Relaxed structures: Ta2V3Si

In Ta2V3Si, every V atom was replaced by Ti or Hf. Each began in the structure of Ta2V3Si, and the atoms and the lattice relaxed within its symmetry.

Ta2Ti3Si (P63/mmc), held on the lattice of Ta2V3Si, relaxed in PBEsol (GPAW):
{"group": "P6_3/mmc", "cell": {"a": 4.887, "c": 8.332}, "sites": [["Si", "2a", 0, 0, 0], ["Ta", "4f", "1/3", "2/3", 0.5568], ["Ti", "6h", 0.172, 0.3441, 0.25]]}
